Relaxed structures: Zn2GeSiN4

Biaxial strain was applied to Zn2GeSiN4 in the (001) plane. Positive strain is tensile. Indices refer to the conventional cell of the ordered crystal (P21). The atoms and the rest of the lattice relaxed, so that the only stress is the imposed one.

Zn2GeSiN4 (P21), -0.5% biaxial strain in the (001) plane, relaxed in LDA (VASP):
{"group": "P2_1", "cell": {"a": 5.28, "b": 5.04, "c": 6.294, "beta": 90.26}, "sites": [["Ge", "2a", 0.0767, 0.9999, 0.1293], ["N", "2a", 0.0653, 0.6354, 0.1135], ["N", "2a", 0.1103, 0.6052, 0.6381], ["N", "2a", 0.4117, 0.1038, 0.1498], ["N", "2a", 0.4413, 0.1573, 0.5985], ["Si", "2a", 0.4245, 0.5032, 0.6215], ["Zn", "2a", 0.089, 0.0011, 0.6215], ["Zn", "2a", 0.422, 0.5019, 0.1279]]}

Zn2GeSiN4 (P21), +0.5% biaxial strain in the (001) plane, relaxed in LDA (VASP):
{"group": "P2_1", "cell": {"a": 5.333, "b": 5.09, "c": 6.249, "beta": 90.25}, "sites": [["Ge", "2a", 0.0766, 0.9993, 0.1294], ["N", "2a", 0.0664, 0.6367, 0.1138], ["N", "2a", 0.1126, 0.6054, 0.638], ["N", "2a", 0.4094, 0.1039, 0.1495], ["N", "2a", 0.4402, 0.1586, 0.5988], ["Si", "2a", 0.4248, 0.5031, 0.6215], ["Zn", "2a", 0.0903, 0.0001, 0.6215], ["Zn", "2a", 0.4202, 0.5009, 0.1278]]}

Zn2GeSiN4 (P21), +1% biaxial strain in the (001) plane, relaxed in LDA (VASP):
{"group": "P2_1", "cell": {"a": 5.36, "b": 5.116, "c": 6.228, "beta": 90.24}, "sites": [["Ge", "2a", 0.0766, 0.999, 0.1294], ["N", "2a", 0.0668, 0.6373, 0.1139], ["N", "2a", 0.1137, 0.6055, 0.6379], ["N", "2a", 0.4083, 0.1039, 0.1493], ["N", "2a", 0.4398, 0.1591, 0.599], ["Si", "2a", 0.425, 0.503, 0.6215], ["Zn", "2a", 0.091, 0.9997, 0.6215], ["Zn", "2a", 0.4193, 0.5005, 0.1278]]}

Zn2GeSiN4 (P21), +1% biaxial strain in the (001) plane, other dimensions held, relaxed in LDA (VASP):
{"group": "P2_1", "cell": {"a": 5.36, "b": 5.116, "c": 6.271, "beta": 90.26}, "sites": [["Ge", "2a", 0.0764, 0.9992, 0.1294], ["N", "2a", 0.0662, 0.637, 0.1136], ["N", "2a", 0.1132, 0.6051, 0.6383], ["N", "2a", 0.4088, 0.1036, 0.1497], ["N", "2a", 0.4404, 0.1589, 0.5985], ["Si", "2a", 0.4251, 0.5031, 0.6215], ["Zn", "2a", 0.0904, 0.0002, 0.6215], ["Zn", "2a", 0.4197, 0.5009, 0.1279]]}
